Relaxed structures: Hf3Ge2

In Hf3Ge2, one Hf atom in 18 (4-fold site) was replaced by Mg, In or La. All runs used one cell of 30 atoms, in which the atoms and the lattice relaxed.

Mg substituting for Hf (4-fold site) in Hf3Ge2 (P4/mbm), 1 in 18, relaxed in r2SCAN:
{"group": "P4/m", "cell": {"a": 7.099, "c": 11.15}, "sites": [["Ge", "4j", 0.1303, 0.3708, 0], ["Ge", "8l", 0.1304, 0.3685, 0.3328], ["Hf", "1c", 0.5, 0.5, 0], ["Hf", "2g", 0, 0, 0.3458], ["Hf", "2h", 0.5, 0.5, 0.3286], ["Hf", "4k", 0.1707, 0.668, 0.5], ["Hf", "8l", 0.1715, 0.667, 0.1666], ["Mg", "1a", 0, 0, 0]]}

Mg substituting for Hf (4-fold site) in Hf3Ge2 (P4/mbm), 1 in 18, relaxed in PBEsol:
{"group": "P4/m", "cell": {"a": 7.062, "c": 11.027}, "sites": [["Ge", "4j", 0.1303, 0.3714, 0], ["Ge", "8l", 0.1302, 0.3688, 0.3329], ["Hf", "1c", 0.5, 0.5, 0], ["Hf", "2g", 0, 0, 0.3439], ["Hf", "2h", 0.5, 0.5, 0.3295], ["Hf", "4k", 0.1708, 0.6689, 0.5], ["Hf", "8l", 0.172, 0.6674, 0.1668], ["Mg", "1a", 0, 0, 0]]}

Mg substituting for Hf (4-fold site) in Hf3Ge2 (P4/mbm), 1 in 18, relaxed in HSE06:
{"group": "P4/m", "cell": {"a": 7.107, "c": 11.18}, "sites": [["Ge", "4j", 0.1305, 0.3716, 0], ["Ge", "8l", 0.1304, 0.3686, 0.3327], ["Hf", "1c", 0.5, 0.5, 0], ["Hf", "2g", 0, 0, 0.3481], ["Hf", "2h", 0.5, 0.5, 0.3277], ["Hf", "4k", 0.171, 0.6675, 0.5], ["Hf", "8l", 0.1713, 0.6672, 0.1666], ["Mg", "1a", 0, 0, 0]]}

In substituting for Hf (4-fold site) in Hf3Ge2 (P4/mbm), 1 in 18, relaxed in r2SCAN:
{"group": "P4/m", "cell": {"a": 7.118, "c": 11.104}, "sites": [["Ge", "4j", 0.134, 0.3787, 0], ["Ge", "8l", 0.1308, 0.3683, 0.3327], ["Hf", "1c", 0.5, 0.5, 0], ["Hf", "2g", 0, 0, 0.344], ["Hf", "2h", 0.5, 0.5, 0.3291], ["Hf", "4k", 0.17, 0.6683, 0.5], ["Hf", "8l", 0.1712, 0.6676, 0.1664], ["In", "1a", 0, 0, 0]]}

In substituting for Hf (4-fold site) in Hf3Ge2 (P4/mbm), 1 in 18, relaxed in PBEsol:
{"group": "P4/m", "cell": {"a": 7.08, "c": 10.988}, "sites": [["Ge", "4j", 0.1341, 0.3789, 0], ["Ge", "8l", 0.1307, 0.3686, 0.3329], ["Hf", "1c", 0.5, 0.5, 0], ["Hf", "2g", 0, 0, 0.3422], ["Hf", "2h", 0.5, 0.5, 0.3297], ["Hf", "4k", 0.17, 0.6691, 0.5], ["Hf", "8l", 0.1711, 0.6682, 0.1665], ["In", "1a", 0, 0, 0]]}

In substituting for Hf (4-fold site) in Hf3Ge2 (P4/mbm), 1 in 18, relaxed in HSE06:
{"group": "P4/m", "cell": {"a": 7.13, "c": 11.124}, "sites": [["Ge", "4j", 0.1341, 0.3787, 0], ["Ge", "8l", 0.1307, 0.3682, 0.3326], ["Hf", "1c", 0.5, 0.5, 0], ["Hf", "2g", 0, 0, 0.3473], ["Hf", "2h", 0.5, 0.5, 0.3285], ["Hf", "4k", 0.1703, 0.6672, 0.5], ["Hf", "8l", 0.1712, 0.6673, 0.1664], ["In", "1a", 0, 0, 0]]}

La substituting for Hf (4-fold site) in Hf3Ge2 (P4/mbm), 1 in 18, relaxed in r2SCAN:
{"group": "P4/m", "cell": {"a": 7.213, "c": 11.036}, "sites": [["Ge", "4j", 0.1348, 0.381, 0], ["Ge", "8l", 0.1298, 0.3681, 0.3338], ["Hf", "1c", 0.5, 0.5, 0], ["Hf", "2g", 0, 0, 0.341], ["Hf", "2h", 0.5, 0.5, 0.3313], ["Hf", "4k", 0.1705, 0.669, 0.5], ["Hf", "8l", 0.1732, 0.6674, 0.1676], ["La", "1a", 0, 0, 0]]}

La substituting for Hf (4-fold site) in Hf3Ge2 (P4/mbm), 1 in 18, relaxed in PBEsol:
{"group": "P4/m", "cell": {"a": 7.179, "c": 10.878}, "sites": [["Ge", "4j", 0.1343, 0.3807, 0], ["Ge", "8l", 0.1295, 0.3688, 0.3338], ["Hf", "1c", 0.5, 0.5, 0], ["Hf", "2g", 0, 0, 0.3396], ["Hf", "2h", 0.5, 0.5, 0.3318], ["Hf", "4k", 0.1706, 0.6696, 0.5], ["Hf", "8l", 0.1735, 0.6683, 0.1675], ["La", "1a", 0, 0, 0]]}

La substituting for Hf (4-fold site) in Hf3Ge2 (P4/mbm), 1 in 18, relaxed in HSE06:
{"group": "P4/m", "cell": {"a": 7.219, "c": 11.077}, "sites": [["Ge", "4j", 0.1344, 0.3804, 0], ["Ge", "8l", 0.1296, 0.368, 0.3336], ["Hf", "1c", 0.5, 0.5, 0], ["Hf", "2g", 0, 0, 0.342], ["Hf", "2h", 0.5, 0.5, 0.3312], ["Hf", "4k", 0.1705, 0.669, 0.5], ["Hf", "8l", 0.1731, 0.6671, 0.1676], ["La", "1a", 0, 0, 0]]}
